Relaxed structures: Na2AgSn

Films of Na2AgSn with (10-10) faces were cut to different thicknesses. Each has the bulk's composition, and bare surfaces. The in-plane lattice was held at the bulk's, and all atoms relaxed.

The (10-10) surface of Na2AgSn (P63/mmc), 4.2 Å film, relaxed in PBE (VASP):
8
Lattice="4.8679 0 0 0 10.4105 0 0 0 15.8023" pbc="T T F"
Na 0 5.745 6.29
Na 0 9.871 6.29
Sn 0 2.603 7.142
Ag 2.434 7.808 7.451
Ag 2.434 2.603 8.352
Sn 0 7.808 8.66
Na 0 0.54 9.513
Na 0 4.666 9.513

The (10-10) surface of Na2AgSn (P63/mmc), 8.4 Å film, relaxed in PBE (VASP):
16
Lattice="4.8679 0 0 0 10.4105 0 0 0 20.0057" pbc="T T F"
Na 0 5.792 6.487
Na 0 9.824 6.487
Sn 0 2.603 6.645
Ag 2.434 7.808 7.704
Ag 2.434 2.603 8.089
Sn 0 7.808 9.049
Na 0 0.892 9.462
Na 0 4.313 9.462
Na 2.434 6.097 10.544
Na 2.434 9.519 10.544
Sn 2.434 2.603 10.957
Ag 0 7.808 11.916
Ag 0 2.603 12.302
Sn 2.434 7.808 13.361
Na 2.434 0.586 13.519
Na 2.434 4.619 13.519

The (10-10) surface of Na2AgSn (P63/mmc), 12.6 Å film, relaxed in PBE (VASP):
24
Lattice="4.8679 0 0 0 10.4105 0 0 0 24.2091" pbc="T T F"
Na 0 5.772 6.654
Na 0 9.844 6.654
Sn 0 2.603 6.754
Ag 2.434 7.808 7.937
Ag 2.434 2.603 7.984
Sn 0 7.808 9.135
Na 0 0.887 9.539
Na 0 4.319 9.539
Na 2.434 6.069 10.673
Na 2.434 9.547 10.673
Sn 2.434 2.603 10.789
Ag 0 7.808 11.954
Ag 0 2.603 12.255
Sn 2.434 7.808 13.42
Na 2.434 0.864 13.536
Na 2.434 4.341 13.536
Na 0 6.092 14.67
Na 0 9.524 14.67
Sn 0 2.603 15.074
Ag 2.434 7.808 16.225
Ag 2.434 2.603 16.272
Sn 0 7.808 17.455
Na 0 0.567 17.555
Na 0 4.639 17.555
